Computed properties of HfNbSi2 (R-3m)

This crystal was derived from HfTaSi2 (R-3m; itself made from TaC by substitution) by replacing Ta by Nb.

Method
VASP relaxed the cell in r2SCAN, with PBE PAW potentials (Si, Nb_sv, Hf_pv), a 500 eV cutoff, Gaussian smearing of 0.1 eV. A copy was also relaxed with PBEsol (VASP) and the machine-learned potential PET-OMat-S.

Computing times, on virtual CPUs of a shared server
Method | k-points | One run
r2SCAN (VASP) | 11×11×11 | not given
r2SCAN (GPAW) | 11×11×11 | 2.9 min on 8 CPUs
PBEsol (VASP) | 11×11×11 | not given
TPSS (VASP) | 11×11×11 | not given
PET-OMat-S | n/a | under 1 s on 1 CPU
One run is the wall time to compute the 4-atom cell from scratch, at fixed geometry with those k-points, plus any analysis of its bands, orbitals and charges, which differs between methods.

The density of states is a broadened average over interpolated bands, and can be 20% or more from the value at the Fermi level itself. The Fermi velocity is from interpolated bands, which at times puts it 10 to 20% too low.

Structure
Trigonal, R-3m (No. 166, hexagonal axes), with a = 3.679 Å, c = 18.340 Å
Si 6c (0, 0, 0.2466)
Hf 3a (0, 0, 0)
Nb 3b (0, 0, 1/2)

Stability
At 0 K, PET-OMat-S finds no imaginary vibration in a supercell of 32 atoms.

Properties
Property | r2SCAN | PBEsol | PET-OMat-S
Formation energy (eV/atom) | −0.416 | −0.435 | −0.403
Volume per atom (Å³) | 17.91 | 17.50 | 18.10
Bulk modulus (GPa) | n/a | n/a | 130
Density of states at E_F (states/eV per atom) | 0.54 | 0.55 | n/a
Mean Fermi velocity (10⁵ m/s) | 4.2 | 4.1 | n/a

It has no band gap in r2SCAN.